Relaxed structures: CeTiGe

Films of CeTiGe with (100) faces were cut to different thicknesses. Each has the bulk's composition, and bare surfaces. The in-plane lattice was held at the bulk's, and all atoms relaxed.

CeTiGe (P4/nmm), spin-polarized, relaxed in r2SCAN (doubtful):
{"group": "P4/nmm", "origin": 2, "cell": {"a": 4.109, "c": 8.08}, "sites": [["Ce", "2c", 0.25, 0.25, 0.649], ["Ge", "2c", 0.25, 0.25, 0.2213], ["Ti", "2a", 0.25, 0.75, 0]]}

The (100) surface of CeTiGe (P4/nmm), 4.0 Å film, spin-polarized, relaxed in PBEsol:
6
Lattice="4.002 0 0 0 7.7391 0 0 0 14.9995" pbc="T T F"
Ce 0 5.002 6.362
Ti 2.001 0.158 6.567
Ge 0 1.868 6.743
Ge 2.001 5.871 8.256
Ti 0 7.581 8.433
Ce 2.001 2.737 8.638

The (100) surface of CeTiGe (P4/nmm), 6.0 Å film, spin-polarized, relaxed in PBEsol:
9
Lattice="4.002 0 0 0 7.7391 0 0 0 16.9991" pbc="T T F"
Ge 0 1.743 6.517
Ce 0 5.013 6.495
Ti 2.001 0.056 6.583
Ce 2.001 2.765 8.5
Ge 2.001 5.903 8.5
Ti 0 7.684 8.5
Ti 2.001 0.056 10.416
Ge 0 1.743 10.482
Ce 0 5.013 10.504

The (100) surface of CeTiGe (P4/nmm), 8.0 Å film, spin-polarized, relaxed in PBEsol:
12
Lattice="4.002 0 0 0 7.7391 0 0 0 18.9986" pbc="T T F"
Ce 0 5.295 6.292
Ti 2.001 0.524 6.716
Ge 0 2.188 6.813
Ge 2.001 6.081 8.237
Ti 0 0.126 8.56
Ce 2.001 3.032 8.862
Ce 0 4.707 10.136
Ti 2.001 7.613 10.438
Ge 0 1.658 10.762
Ge 2.001 5.551 12.186
Ti 0 7.215 12.282
Ce 2.001 2.444 12.706

The (100) surface of CeTiGe (P4/nmm), 10.0 Å film, spin-polarized, relaxed in PBEsol:
15
Lattice="4.002 0 0 0 7.7391 0 0 0 20.9981" pbc="T T F"
Ce 0 5.076 6.446
Ge 0 1.731 6.519
Ti 2.001 0.079 6.633
Ce 2.001 2.764 8.439
Ge 2.001 5.904 8.453
Ti 0 7.693 8.581
Ge 0 1.802 10.499
Ce 0 4.947 10.499
Ti 2.001 7.691 10.499
Ti 0 7.693 12.418
Ge 2.001 5.904 12.546
Ce 2.001 2.764 12.559
Ti 2.001 0.079 14.365
Ge 0 1.731 14.479
Ce 0 5.076 14.552
